Relaxed structures: Ba2ZrSnO6

One point defect at a time was put into Ba2ZrSnO6: O vacancy (next to 2 Zr); Ba vacancy; Sn interstitial. The perfect cell has 30 atoms. Its lattice was held, and the atoms relaxed.

A neutral O vacancy (next to 2 Zr) in Ba2ZrSnO6 (P4/mmm), 30-atom cell, relaxed in r2SCAN:
{"group": "C2/m", "cell": {"a": 11.8, "b": 8.315, "c": 9.309, "beta": 108.08}, "sites": [["Ba", "4e", 0.25, 0.25, 0], ["Ba", "8j", 0.0835, 0.2504, 0.3329], ["O", "2d", 0, 0.5, 0.5], ["O", "4g", 0, 0.2479, 0], ["O", "4i", 0.0798, 0, 0.8309], ["O", "4i", 0.0826, 0.5, 0.8309], ["O", "4i", 0.1684, 0.5, 0.1635], ["O", "4i", 0.1685, 0, 0.1644], ["O", "4i", 0.2482, 0, 0.4974], ["O", "8j", 0.1648, 0.2507, 0.6648], ["Sn", "2a", 0, 0, 0], ["Sn", "4i", 0.1662, 0.5, 0.6663], ["Zr", "2b", 0, 0.5, 0], ["Zr", "4i", 0.1663, 0, 0.6662]]}

A neutral Ba vacancy in Ba2ZrSnO6 (P4/mmm), 30-atom cell, spin-polarized, relaxed in r2SCAN:
29
Lattice="-4.186 0 5.8797 4.186 -5.8797 0 4.186 5.8797 5.8797" pbc="T T T"
Sn 2.117 -2.917 0.131
Ba 0.014 -0.02 0.118
O 2.073 -4.4 1.584
O 2.039 -1.535 1.638
O 0 0.012 2.949
Ba -0.003 -2.923 3.099
Ba 4.186 -2.94 3.066
Zr -2.058 0.002 3.122
Zr 2.093 0 3.066
O 4.186 -0.012 3.182
O 2.032 -4.346 4.501
O 2.126 -1.513 4.522
O 6.299 -1.48 4.547
O 2.147 1.535 4.493
O 0.001 -3.056 6.023
Sn 2.093 -2.94 6.006
O 4.185 -2.824 5.988
Ba 4.172 0.02 6.014
Sn 2.069 2.917 6
O 4.186 2.94 6.006
O 2.089 4.411 7.448
O 2.154 -1.533 7.51
O -2.126 1.513 7.489
O 2.155 1.536 7.511
Zr 2.058 -0.002 8.89
O 4.186 0 8.945
Ba 0.003 2.923 8.912
O 2.097 1.468 10.443
O 2.031 4.344 10.38

A neutral Sn interstitial in Ba2ZrSnO6 (P4/mmm), 30-atom cell, relaxed in r2SCAN:
31
Lattice="-4.186 0 5.8797 4.186 -5.8797 0 4.186 5.8797 5.8797" pbc="T T T"
Sn 2.095 -2.935 0.096
O 1.963 -1.265 1.329
O 0.038 0.086 2.63
Zr 2.096 -5.841 2.985
O 4.207 -0.213 3.132
Zr 2.076 -0.074 3.059
Ba 4.199 -3.008 3.175
O 1.735 -1.724 4.194
O 6.331 -1.654 4.406
O -1.909 -1.628 4.373
O -1.411 1.126 4.489
Sn 0.937 -3.59 4.758
O 1.98 1.144 4.78
O 4.18 2.889 5.775
Sn 2.097 2.823 5.892
Ba 4.04 5.649 5.943
Ba 4.229 0.012 6.003
O 0.155 3.112 6.029
Ba 0.069 -0.204 6.077
O -0.19 -2.882 6.47
Sn 2.485 -2.979 6.583
O 2.081 4.486 7.254
O 2.243 -1.211 7.369
O 6.013 1.581 7.528
O 2.128 1.562 7.555
O -1.729 1.741 8.133
Ba 4.017 3.294 8.295
O 4.217 -0.207 8.995
Zr 2.136 -0.005 8.991
Ba 0.286 2.974 9.05
O 2.089 1.358 10.54

A neutral Sn interstitial in Ba2ZrSnO6 (P4/mmm), 30-atom cell, relaxed in PBEsol:
31
Lattice="-4.1701 0 5.8539 4.1701 -5.8539 0 4.1701 5.8539 5.8539" pbc="T T T"
Sn 2.1 -2.924 0.089
O 1.958 -1.223 1.299
O 0.036 0.103 2.606
Zr 2.092 -5.82 2.969
Zr 2.071 -0.059 3.039
O 4.185 -0.19 3.078
Ba 4.156 -2.989 3.19
O 1.727 -1.721 4.156
O -1.854 -1.635 4.328
O 6.274 -1.645 4.378
O -1.404 1.112 4.486
Sn 0.915 -3.599 4.708
O 1.975 1.076 4.804
O 4.171 2.886 5.716
Sn 2.087 2.793 5.858
Ba 4.008 5.611 5.909
Ba 0.074 -0.233 6.032
Ba 4.221 0.002 5.972
O 0.143 3.09 6.025
O -0.17 -2.89 6.475
Sn 2.439 -2.988 6.575
O 2.074 4.48 7.218
O 2.24 -1.172 7.292
O 2.158 1.571 7.549
O 5.967 1.583 7.513
O -1.785 1.826 8.218
Ba 4.024 3.311 8.23
Zr 2.133 -0.014 8.939
O 4.207 -0.234 8.981
Ba 0.32 2.957 8.987
O 2.093 1.33 10.499
